NbSi2C3 (Cmc21)

NbSi2C3 was derived from SiC (R3m) by relaxing it anew from the wurtzite structure, then replacing 33.3% of the Si by Nb in an ordered pattern.

Method
The geometry is from PBE (VASP, 520 eV cutoff) under symmetry constraints. Values from the machine-learned potential MACE-MPA-0 follow a separate relaxation.

Computing times, on virtual CPUs of a shared server
Method | k-points | One run
PBE (VASP) | 7×7×7 | 2.1 min on 2 CPUs
MACE-MPA-0 | n/a | under 1 s on 1 CPU
One run is the wall time to compute the 12-atom cell from scratch, at fixed geometry with those k-points, plus any analysis of its bands, orbitals and charges, which differs between methods.

The density of states is a broadened average over interpolated bands, and can be 20% or more from the value at the Fermi level itself. The formation energy's elemental references include diamond-cubic C.

Structure
The crystal is orthorhombic, Cmc21 (No. 36), with a = 9.942 Å, b = 5.689 Å, c = 4.868 Å. Its sites are C 8b (0.314, 0.347, 0.385), 4a (0, 0.290, 0.409); Si 8b (0.330, 0.340, 0.003); Nb 4a (0, 0.670, 0.440).

Stability
At 0 K, MACE-MPA-0 finds no imaginary vibration in a supercell of 24 atoms.

Properties
Property | Method and value
Formation energy (eV/atom) | PBE gives −0.003, MACE-MPA-0 gives 0.043
Volume per atom (Å³) | PBE gives 11.47, MACE-MPA-0 gives 11.67
Bulk modulus (GPa) | MACE-MPA-0 gives 162
Density of states within 0.4 eV of E_F (states/eV per atom) | PBE gives 0.26

It has no band gap in PBE, and the states at the Fermi level are mainly Nb d.